Relaxed structures: SrHfTe6

In a sheet of SrHfTe6, every Te atom was replaced by S or Se. Each began in the structure of SrHfTe6, and the atoms and the in-plane lattice relaxed within its symmetry.

A sheet of SrHfS6, unstable to distortion according to a learned potential, relaxed in PBEsol (Quantum ESPRESSO):
8
Lattice="3.6016 0 0 0 3.6016 0 0 0 20.8284" pbc="T T F"
S 1.801 0 6.264
S 0 1.801 6.264
Hf 0 0 8.294
S 1.801 1.801 9.051
S 0 0 10.874
Sr 1.801 1.801 12.107
S 1.801 0 14.642
S 0 1.801 14.642

A sheet of SrHfSe6, relaxed in PBEsol (Quantum ESPRESSO):
8
Lattice="3.8567 0 0 0 3.8567 0 0 0 21.4181" pbc="T T F"
Se 1.928 0 6.383
Se 0 1.928 6.383
Hf 0 0 8.509
Se 1.928 1.928 9.333
Se 0 0 11.212
Sr 1.928 1.928 12.462
Se 1.928 0 15.062
Se 0 1.928 15.062
